Tetragonal Mg2ScCd from first principles

This crystal was modelled from Mg2ScZn (I4/mmm) by replacing Zn by Cd.

Method
VASP relaxed the cell in r2SCAN, with PBE PAW potentials (Mg, Sc_sv, Cd), a 450 eV cutoff, Gaussian smearing of 0.1 eV. A copy was also relaxed with the machine-learned potential PET-OMat-S.

Computing times, on virtual CPUs of a shared Intel Xeon server
Method | k-points | One run
r2SCAN (VASP) | 8×8×8 | 4.8 min on 2 CPUs
v2-sregTM (VASP) | 8×8×8 | 4.1 min on 2 CPUs
PET-OMat-S | n/a | under 1 s on 1 CPU
One run is the wall time to compute the 8-atom cell from scratch, at fixed geometry with those k-points, plus any analysis of its bands, orbitals and charges, which differs between methods.

The cell's proportions changed by 24% as it relaxed. The density of states is a broadened average over interpolated bands, and can be 20% or more from the value at the Fermi level itself.

Structure
The crystal is tetragonal, I4/mmm (No. 139), with a = 5.004 Å, c = 13.916 Å. Its sites are Mg 4c (0, 1/2, 0), 4e (0, 0, 0.3704); Sc 4e (0, 0, 0.1322); Cd 4d (0, 1/2, 1/4).

Properties
Method | Formation energy (eV/atom) | Volume per atom (Å³) | Bulk modulus (GPa) | Density of states at E_F (states/eV per atom)
r2SCAN | −0.161 | 21.78 | n/a | 0.45
PET-OMat-S | −0.136 | 22.11 | 47 | n/a

It has no band gap in r2SCAN, and the states at the Fermi level are mainly Sc d.

Stability
At 0 K, PET-OMat-S finds no imaginary vibration in a supercell of 64 atoms.